Relaxed structures: HgZn5Se6

One point defect at a time was put into HgZn5Se6: Hg-on-Se antisite (site 3 of 4); Zn interstitial. The perfect cell has 24 atoms. Its lattice was held, and the atoms relaxed.

HgZn5Se6 (R3), relaxed in r2SCAN (VASP):
{"group": "R3", "cell": {"a": 7.029, "c": 20.001}, "sites": [["Hg", "3a", 0, 0, 0.0003], ["Se", "3a", 0, 0, 0.2061], ["Se", "3a", 0, 0, 0.5446], ["Se", "3a", 0, 0, 0.8681], ["Se", "9b", 0.0036, 0.6459, 0.044], ["Zn", "3a", 0, 0, 0.3298], ["Zn", "3a", 0, 0, 0.6681], ["Zn", "9b", 0.0054, 0.667, 0.167]]}

HgZn5Se6 (R3), relaxed in PBEsol (VASP):
{"group": "R3", "cell": {"a": 6.991, "c": 19.895}, "sites": [["Hg", "3a", 0, 0, 0.0005], ["Se", "3a", 0, 0, 0.206], ["Se", "3a", 0, 0, 0.5446], ["Se", "3a", 0, 0, 0.8684], ["Se", "9b", 0.0037, 0.6466, 0.044], ["Zn", "3a", 0, 0, 0.3294], ["Zn", "3a", 0, 0, 0.6681], ["Zn", "9b", 0.0054, 0.667, 0.167]]}

A neutral Hg-on-Se antisite (site 3 of 4) in HgZn5Se6 (R3), 24-atom cell, spin-polarized, relaxed in r2SCAN (VASP):
24
Lattice="-7.0289 0 0 3.5145 -6.0872 0 0 4.0581 13.3339" pbc="T T T"
Hg 0 0 0.049
Zn 0 -4.058 0.072
Se -3.514 -2.029 2.444
Se 0 -4.058 2.532
Se 0 0 2.681
Zn -2.349 -4.01 3.311
Zn 1.216 -2.047 3.311
Zn -2.381 -0.029 3.311
Se -2.484 -4.004 5.763
Se 1.289 -1.934 5.763
Se -2.319 -0.15 5.763
Zn 0 0 6.398
Hg 0 -4.058 6.659
Zn -3.514 -2.029 6.751
Hg 0 0 9.048
Se -3.514 -2.029 9.21
Se -3.514 2.029 9.293
Zn 1.215 -2.1 10.062
Zn -2.426 -0.002 10.062
Zn -5.818 2.102 10.062
Se 1.02 -2.013 12.491
Se -2.253 0.123 12.491
Se -5.796 1.889 12.491
Zn -3.514 2.029 13.324

A neutral Hg-on-Se antisite (site 3 of 4) in HgZn5Se6 (R3), 24-atom cell, spin-polarized, relaxed in PBEsol (VASP):
24
Lattice="-6.9911 0 0 3.4955 -6.0545 0 0 4.0363 13.2634" pbc="T T T"
Hg 0 0 0.047
Zn 0 -4.036 0.081
Se -3.496 -2.018 2.429
Se 0 -4.036 2.523
Se 0 0 2.663
Zn -2.336 -3.989 3.291
Zn 1.209 -2.036 3.291
Zn -2.368 -0.029 3.291
Se -2.464 -3.98 5.733
Se 1.281 -1.93 5.733
Se -2.312 -0.144 5.733
Zn 0 0 6.351
Hg 0 -4.036 6.628
Zn -3.496 -2.018 6.717
Hg 0 0 8.988
Se -3.496 -2.018 9.16
Se -3.496 2.018 9.243
Zn 1.209 -2.083 10.012
Zn -2.408 -0.006 10.012
Zn -5.792 2.089 10.012
Se 1.019 -1.999 12.428
Se -2.241 0.117 12.428
Se -5.769 1.882 12.428
Zn -3.496 2.018 13.253

A neutral Zn interstitial in HgZn5Se6 (R3), 24-atom cell, relaxed in r2SCAN (VASP):
25
Lattice="-7.0289 0 0 3.5145 -6.0872 0 0 4.0581 13.3339" pbc="T T T"
Zn -3.619 -2.074 0.099
Hg 2.661 -5.263 0.243
Zn -0.08 -3.941 0.254
Se -3.448 -2.204 2.515
Se 0.059 -4.232 2.666
Se 0.102 -0.235 2.766
Zn -2.337 -4.243 3.381
Zn 1.293 -2.205 3.447
Zn -2.235 -0.242 3.4
Se -2.512 -4.102 5.832
Se 1.343 -2.025 5.9
Se -2.262 -0.294 5.866
Zn 0.048 -0.097 6.597
Hg -3.516 1.899 6.563
Zn -3.48 -2.133 6.903
Se -0.004 -0.007 9.052
Se -3.603 2.045 9.212
Se -3.535 -2.053 9.416
Zn -2.313 0.113 9.853
Zn 1.068 -2.017 9.981
Zn -5.873 1.867 10.106
Zn -2.274 -1.723 12.233
Se -2.003 0.755 12.211
Se 0.19 -1.944 12.273
Se -5.844 1.887 12.563

A neutral Zn interstitial in HgZn5Se6 (R3), 24-atom cell, relaxed in PBEsol (VASP):
25
Lattice="-6.9911 0 0 3.4955 -6.0545 0 0 4.0363 13.2634" pbc="T T T"
Zn -3.634 -2.111 0.098
Hg 2.635 -4.96 0.331
Zn -0.036 -3.958 0.275
Se -3.426 -2.198 2.508
Se 0.046 -4.218 2.677
Se 0.109 -0.265 2.656
Zn -2.352 -4.251 3.346
Zn 1.291 -2.202 3.434
Zn -2.206 -0.234 3.358
Se -2.5 -4.089 5.786
Se -2.254 -0.287 5.817
Se 1.32 -2.017 5.868
Hg -3.507 1.886 6.541
Zn 0.035 -0.092 6.568
Zn -3.464 -2.125 6.846
Se 0.007 -0.028 9.012
Se -3.583 1.995 9.176
Se -3.517 -2.077 9.335
Zn -2.299 0.049 9.78
Zn 1.068 -2.037 9.922
Zn -5.85 1.855 10.071
Se -1.962 0.744 12.129
Se 0.253 -1.97 12.216
Zn -2.234 -1.673 12.189
Se -5.885 1.973 12.524
